Relaxed structures: AlNbO4

In AlNbO4, every Al atom was replaced by Sc or La. Each began in the structure of AlNbO4, and the atoms and the lattice relaxed within its symmetry.

ScNbO4 (P-4m2), held on the lattice of AlNbO4, relaxed in PBE (Quantum ESPRESSO):
{"group": "P-4m2", "cell": {"a": 3.406, "c": 5.227}, "sites": [["Nb", "1c", 0.5, 0.5, 0.5], ["O", "2g", 0, 0.5, 0.2084], ["O", "2g", 0, 0.5, 0.68], ["Sc", "1a", 0, 0, 0]]}
